Computed properties of HfZr2PdNiCuAl3 (Pm)

HfZr2PdNiCuAl3 was derived from Zr3PdNiCuAl3 (P-6) by replacing 33.3% of the Zr by Hf in an ordered pattern.

How was it computed?
We optimised the atoms and lattice with plane-wave r2SCAN in our DFT code, keeping the symmetry. We then ran the hybrid HISS+SOC (our DFT code) on the result. For comparison we relaxed it with the hybrid HSE06 (our DFT code) and PBEsol (our DFT code).

Computing times, on virtual CPUs of a shared AMD EPYC server
Method | k-points | One run
r2SCAN (our DFT code) | 6×6×9 | 3.5 min on 1 CPU
r2SCAN (VASP) | 6×6×9 | not given
PBEsol (our DFT code) | 6×6×9 | 2.2 min on 1 CPU
r2SCAN (our DFT code, second run) | 6×6×9 | 2.1 min on 1 CPU
HISS+SOC (our DFT code) | 6×6×9 | 9.8 min on 16 CPUs
HSE06 (our DFT code) | 6×6×9 | 3.8 min on 8 CPUs
One run is the wall time to compute the 9-atom cell from scratch, at fixed geometry with those k-points, plus any analysis of its bands, orbitals and charges, which differs between methods.

The properties listed below are for a state with no moment on Ni. HSE06 tends to make a metal's bands too wide and its moments too large, so a GGA is often nearer to measurement. HISS+SOC tends to make a metal's bands too wide and its moments too large, so a GGA is often nearer to measurement. HISS is a doubly range-separated hybrid on PBE, with exact exchange only at middle range. The density of states is a broadened average over interpolated bands, and can be 20% or more from the value at the Fermi level itself.

What does the calculation predict?
Property | r2SCAN | HSE06 | PBEsol | HISS+SOC
Formation energy (eV/atom) | −0.654 | −0.671 | −0.626 | n/a
Volume per atom (Å³) | 16.54 | 16.58 | 16.26 | n/a
Density of states within 0.4 eV of E_F (states/eV per atom) | 0.56 | 0.45 | 0.62 | 0.42

It has no band gap in r2SCAN. It has none in HISS+SOC or HSE06 either.

What is known of its stability?
At 0 K, the machine-learned potential PET-OMat-S finds no imaginary vibration in a supercell of 72 atoms.

Where are the atoms?
data_HfZr2PdNiCuAl3
_symmetry_space_group_name_H-M 'Pm'
_symmetry_Int_Tables_number 6
_cell_length_a 6.614
_cell_length_b 3.91
_cell_length_c 6.622
_cell_angle_alpha 90
_cell_angle_beta 119.63
_cell_angle_gamma 90
loop_
_atom_site_label
_atom_site_fract_x
_atom_site_fract_y
_atom_site_fract_z
Al1 0.998 0.5 0.7585
Al2 0.761 0.5 0.003
Al3 0.2407 0.5 0.2381
Ni1 0.9958 0 0.9958
Cu1 0.6657 0.5 0.3358
Hf1 0.5969 0 0.5905
Zr1 0.9932 0 0.405
Zr2 0.4122 0 0.0078
Pd1 0.3363 0.5 0.6654